Tetragonal AgAu2PS4 from first principles

This crystal was modelled from AgCu2PS4 (I-42m) by replacing Cu by Au.

Method
We optimised the atoms and lattice with plane-wave r2SCAN in our DFT code, keeping the symmetry. We then ran the hybrid HSE06 (our DFT code) and AM05+SOC (VASP) on the result. For comparison we relaxed it with PBEsol (our DFT code).

Computing times, on virtual CPUs of a shared AMD EPYC server
Method | k-points | One run
r2SCAN (our DFT code) | 7×7×7 | 70 s on 1 CPU
PBEsol (our DFT code) | 7×7×7 | 43 s on 1 CPU
AM05+SOC (VASP) | 7×7×7 | not given
TPSS (Quantum ESPRESSO) | 7×7×7 | not given
rMGGAC (VASP) | 7×7×7 | not given
HISS (our DFT code) | 4×4×4 | 53 s on 2 CPUs
HSE06 (our DFT code) | 4×4×4 | 51 s on 2 CPUs
One run is the wall time to compute the 8-atom cell from scratch, at fixed geometry with those k-points, plus any analysis of its bands, orbitals and charges, which differs between methods.

A machine-learned potential finds that this structure, once disturbed, distorts and gains at least 93 meV per atom. The formation energy's elemental references include orthorhombic P and the S8 molecule.

Structure
Tetragonal, I-42m (No. 121), with a = 5.690 Å, c = 10.493 Å
P 2b (0, 0, 1/2)
S 8i (0.288, 0.288, 0.1124)
Au 4d (0, 1/2, 1/4)
Ag 2a (0, 0, 0)

Ag has 4 S at 2.60 Å; P has 4 S at 2.08 Å; Au has 4 S at 2.49 Å.

Properties
Property | Method and value
Band gap (eV) | r2SCAN gives 0.54, HSE06 gives 1.24, PBEsol gives 0.10, AM05+SOC gives 0.08
Formation energy (eV/atom) | r2SCAN gives −0.093, PBEsol gives −0.051
Volume per atom (Å³) | r2SCAN gives 21.23, PBEsol gives 20.55
Harmonic-mean electron mass (m_e) | r2SCAN gives 0.120
Highest TO phonon at Γ (cm⁻¹) | r2SCAN gives 453, PBEsol gives 437

In r2SCAN the gap is indirect; the valence edge is mainly S p and Au d; the conduction edge is mainly Au s and S s. The hybrid HISS in our DFT code disagrees on the band gap, giving 1.75 eV.

Stability
At 0 K, r2SCAN finds it unstable, with imaginary vibration at the zone centre (down to 50i cm⁻¹).